Relaxed structures: Nb4RhPt3

Films of Nb4RhPt3 with (110) faces were cut to different thicknesses. Each has the bulk's composition, and bare surfaces. The in-plane lattice was held at the bulk's, and all atoms relaxed.

The (110) surface of Nb4RhPt3 (P4/mmm), 3.9 Å film, relaxed in r2SCAN:
16
Lattice="16.2078 0 0 0 3.9782 0 0 0 14.9742" pbc="T T F"
Rh 0 0 6.604
Pt 3.99 0 6.605
Pt 8.104 0 6.613
Pt 12.218 0 6.605
Nb 1.924 1.989 6.559
Nb 6.047 1.989 6.579
Nb 10.161 1.989 6.579
Nb 14.284 1.989 6.559
Nb 1.924 0 8.415
Nb 6.047 0 8.395
Nb 10.161 0 8.395
Nb 14.284 0 8.415
Rh 0 1.989 8.37
Pt 3.99 1.989 8.369
Pt 8.104 1.989 8.361
Pt 12.218 1.989 8.369

The (110) surface of Nb4RhPt3 (P4/mmm), 3.9 Å film, relaxed in PBEsol:
16
Lattice="16.0925 0 0 0 3.9531 0 0 0 14.9742" pbc="T T F"
Rh 0 0 6.611
Pt 3.963 0 6.616
Pt 8.046 0 6.621
Pt 12.13 0 6.616
Nb 1.912 1.977 6.561
Nb 6.005 1.977 6.58
Nb 10.087 1.977 6.58
Nb 14.181 1.977 6.561
Nb 1.912 0 8.413
Nb 6.005 0 8.394
Nb 10.087 0 8.394
Nb 14.181 0 8.413
Rh 0 1.977 8.363
Pt 3.963 1.977 8.358
Pt 8.046 1.977 8.353
Pt 12.13 1.977 8.358

The (110) surface of Nb4RhPt3 (P4/mmm), 5.9 Å film, relaxed in r2SCAN:
24
Lattice="16.2078 0 0 0 3.9782 0 0 0 16.9485" pbc="T T F"
Nb 1.896 1.989 6.544
Nb 6.065 1.989 6.547
Nb 10.143 1.989 6.547
Nb 14.312 1.989 6.544
Rh 0 0 6.577
Pt 4.021 0 6.565
Pt 8.104 0 6.575
Pt 12.186 0 6.565
Nb 1.987 0 8.474
Nb 6.058 0 8.474
Nb 10.15 0 8.474
Nb 14.22 0 8.474
Rh 0 1.989 8.474
Pt 4.029 1.989 8.474
Pt 8.104 1.989 8.474
Pt 12.179 1.989 8.474
Rh 0 0 10.372
Pt 4.021 0 10.384
Pt 8.104 0 10.374
Pt 12.186 0 10.384
Nb 1.896 1.989 10.404
Nb 6.065 1.989 10.401
Nb 10.143 1.989 10.401
Nb 14.312 1.989 10.404

The (110) surface of Nb4RhPt3 (P4/mmm), 5.9 Å film, relaxed in PBEsol:
24
Lattice="16.0925 0 0 0 3.9531 0 0 0 16.9485" pbc="T T F"
Nb 1.891 1.977 6.548
Nb 14.202 1.977 6.548
Rh 0 0 6.588
Pt 3.989 0 6.58
Pt 8.046 0 6.589
Pt 12.104 0 6.58
Nb 6.018 1.977 6.554
Nb 10.075 1.977 6.554
Nb 1.969 0 8.474
Nb 6.015 0 8.474
Nb 10.078 0 8.474
Nb 14.124 0 8.474
Rh 0 1.977 8.474
Pt 3.995 1.977 8.474
Pt 8.046 1.977 8.474
Pt 12.097 1.977 8.474
Rh 0 0 10.361
Pt 3.989 0 10.368
Pt 8.046 0 10.359
Pt 12.104 0 10.368
Nb 1.891 1.977 10.4
Nb 6.018 1.977 10.394
Nb 10.075 1.977 10.394
Nb 14.202 1.977 10.4

The (110) surface of Nb4RhPt3 (P4/mmm), 7.9 Å film, relaxed in r2SCAN:
32
Lattice="16.2078 0 0 0 3.9782 0 0 0 18.9227" pbc="T T F"
Rh 0 0 6.547
Nb 1.873 1.989 6.522
Nb 6.107 1.989 6.473
Nb 10.101 1.989 6.473
Nb 14.335 1.989 6.522
Pt 4.015 0 6.565
Pt 8.104 0 6.575
Pt 12.193 0 6.565
Nb 6.061 0 8.429
Nb 10.147 0 8.429
Nb 1.995 0 8.464
Nb 14.213 0 8.464
Rh 0 1.989 8.462
Pt 4.042 1.989 8.456
Pt 8.104 1.989 8.477
Pt 12.166 1.989 8.456
Pt 8.104 0 10.446
Rh 0 0 10.461
Pt 4.042 0 10.467
Pt 12.166 0 10.467
Nb 1.995 1.989 10.459
Nb 6.061 1.989 10.494
Nb 10.147 1.989 10.494
Nb 14.213 1.989 10.459
Pt 8.104 1.989 12.348
Nb 1.873 0 12.401
Nb 6.107 0 12.45
Nb 10.101 0 12.45
Nb 14.335 0 12.401
Rh 0 1.989 12.375
Pt 4.015 1.989 12.358
Pt 12.193 1.989 12.358

The (110) surface of Nb4RhPt3 (P4/mmm), 7.9 Å film, relaxed in PBEsol:
32
Lattice="16.0925 0 0 0 3.9531 0 0 0 18.9227" pbc="T T F"
Nb 1.873 1.977 6.537
Nb 6.052 1.977 6.499
Nb 10.041 1.977 6.499
Nb 14.219 1.977 6.537
Rh 0 0 6.566
Pt 3.984 0 6.586
Pt 8.046 0 6.592
Pt 12.108 0 6.586
Nb 6.017 0 8.443
Nb 10.075 0 8.443
Nb 1.976 0 8.474
Nb 14.117 0 8.474
Rh 0 1.977 8.466
Pt 4.008 1.977 8.462
Pt 8.046 1.977 8.478
Pt 12.084 1.977 8.462
Pt 8.046 0 10.444
Nb 1.976 1.977 10.449
Nb 14.117 1.977 10.449
Rh 0 0 10.456
Pt 4.008 0 10.46
Pt 12.084 0 10.46
Nb 6.017 1.977 10.48
Nb 10.075 1.977 10.48
Pt 3.984 1.977 12.337
Pt 8.046 1.977 12.33
Pt 12.108 1.977 12.337
Nb 1.873 0 12.386
Nb 6.052 0 12.423
Nb 10.041 0 12.423
Nb 14.219 0 12.386
Rh 0 1.977 12.356

The (110) surface of Nb4RhPt3 (P4/mmm), 9.9 Å film, relaxed in r2SCAN:
40
Lattice="16.2078 0 0 0 3.9782 0 0 0 20.897" pbc="T T F"
Rh 0 0 6.527
Nb 1.917 1.989 6.516
Nb 6.068 1.989 6.484
Nb 10.139 1.989 6.484
Nb 14.291 1.989 6.516
Pt 4.023 0 6.577
Pt 8.104 0 6.575
Pt 12.185 0 6.577
Nb 1.97 0 8.421
Nb 6.059 0 8.391
Nb 10.149 0 8.391
Nb 14.238 0 8.421
Rh 0 1.989 8.436
Pt 4.031 1.989 8.48
Pt 8.104 1.989 8.486
Pt 12.177 1.989 8.48
Rh 0 0 10.448
Pt 4.02 0 10.448
Pt 8.104 0 10.448
Pt 12.187 0 10.448
Nb 1.931 1.989 10.448
Nb 6.051 1.989 10.448
Nb 10.157 1.989 10.448
Nb 14.277 1.989 10.448
Pt 4.031 1.989 12.416
Pt 8.104 1.989 12.411
Pt 12.177 1.989 12.416
Nb 1.97 0 12.476
Nb 6.059 0 12.505
Nb 10.149 0 12.505
Nb 14.238 0 12.476
Rh 0 1.989 12.461
Pt 4.023 0 14.32
Pt 8.104 0 14.322
Pt 12.185 0 14.32
Rh 0 0 14.37
Nb 1.917 1.989 14.381
Nb 6.068 1.989 14.413
Nb 10.139 1.989 14.413
Nb 14.291 1.989 14.381

The (110) surface of Nb4RhPt3 (P4/mmm), 9.9 Å film, relaxed in PBEsol:
40
Lattice="16.0925 0 0 0 3.9531 0 0 0 20.897" pbc="T T F"
Nb 1.907 1.977 6.541
Nb 6.025 1.977 6.513
Nb 10.068 1.977 6.513
Nb 14.185 1.977 6.541
Rh 0 0 6.554
Pt 3.991 0 6.6
Pt 8.046 0 6.601
Pt 12.102 0 6.6
Nb 1.955 0 8.439
Nb 6.015 0 8.411
Nb 10.078 0 8.411
Nb 14.138 0 8.439
Rh 0 1.977 8.449
Pt 4 1.977 8.489
Pt 8.046 1.977 8.496
Pt 12.092 1.977 8.489
Rh 0 0 10.448
Pt 3.992 0 10.448
Pt 8.046 0 10.448
Pt 12.1 0 10.448
Nb 1.919 1.977 10.448
Nb 6.008 1.977 10.448
Nb 10.084 1.977 10.448
Nb 14.173 1.977 10.448
Rh 0 1.977 12.448
Pt 4 1.977 12.408
Pt 8.046 1.977 12.401
Pt 12.092 1.977 12.408
Nb 1.955 0 12.458
Nb 6.015 0 12.486
Nb 10.078 0 12.486
Nb 14.138 0 12.458
Rh 0 0 14.343
Pt 3.991 0 14.297
Pt 8.046 0 14.296
Pt 12.102 0 14.297
Nb 1.907 1.977 14.356
Nb 6.025 1.977 14.383
Nb 10.068 1.977 14.383
Nb 14.185 1.977 14.356
